Orthorhombic Lu2ZnSi2 from first principles

This crystal was modelled from Lu2AlSi2 (Immm) by replacing Al by Zn.

Method
The geometry is from r2SCAN (our DFT code, 500 eV cutoff) under symmetry constraints. Single-point runs followed with the hybrid HSE06 (our DFT code) and the hybrid HSEsol+SOC (our DFT code). Values from PBEsol (our DFT code) follow a separate relaxation.

Computing times, on virtual CPUs of a shared AMD EPYC server
Method | k-points | One run
r2SCAN (our DFT code) | 12×12×12 | 1.8 min on 1 CPU
r2SCAN (VASP) | 12×12×12 | not given
PBEsol (our DFT code) | 12×12×12 | 67 s on 1 CPU
r2SCAN+SOC (our DFT code) | 12×12×12 | 1.8 min on 2 CPUs
HSE06 (our DFT code) | 10×10×10 | 44 s on 12 CPUs
HSEsol+SOC (our DFT code) | 10×10×10 | 3.1 min on 16 CPUs
One run is the wall time to compute the 5-atom cell from scratch, at fixed geometry with those k-points, plus any analysis of its bands, orbitals and charges, which differs between methods.

HSE06 tends to make a metal's bands too wide and its moments too large, so a GGA is often nearer to measurement. HSEsol+SOC tends to make a metal's bands too wide and its moments too large, so a GGA is often nearer to measurement. HSEsol is HSE06's screened hybrid on PBEsol in place of PBE. The density of states is a broadened average over interpolated bands, and can be 20% or more from the value at the Fermi level itself.

Properties
Property | Method and value
Formation energy (eV/atom) | r2SCAN gives −0.651, PBEsol gives −0.657
Volume per atom (Å³) | r2SCAN gives 18.76, PBEsol gives 18.31
Density of states at E_F (states/eV per atom) | r2SCAN gives 0.54, HSE06 gives 0.47, PBEsol gives 0.59, HSEsol+SOC gives 0.47
Highest phonon at Γ (cm⁻¹) | PBEsol gives 390

It has no band gap in r2SCAN, and the states at the Fermi level are mainly Lu d. It has none in HSE06 or HSEsol+SOC either.

Stability
At 0 K, PBEsol finds no imaginary vibration at the zone centre.

Structure
The crystal is orthorhombic, Immm (No. 71), with a = 3.988 Å, b = 5.565 Å, c = 8.457 Å. Its sites are Zn 2b (1/2, 0, 0); Si 4g (0, 0.287, 0); Lu 4i (0, 0, 0.291).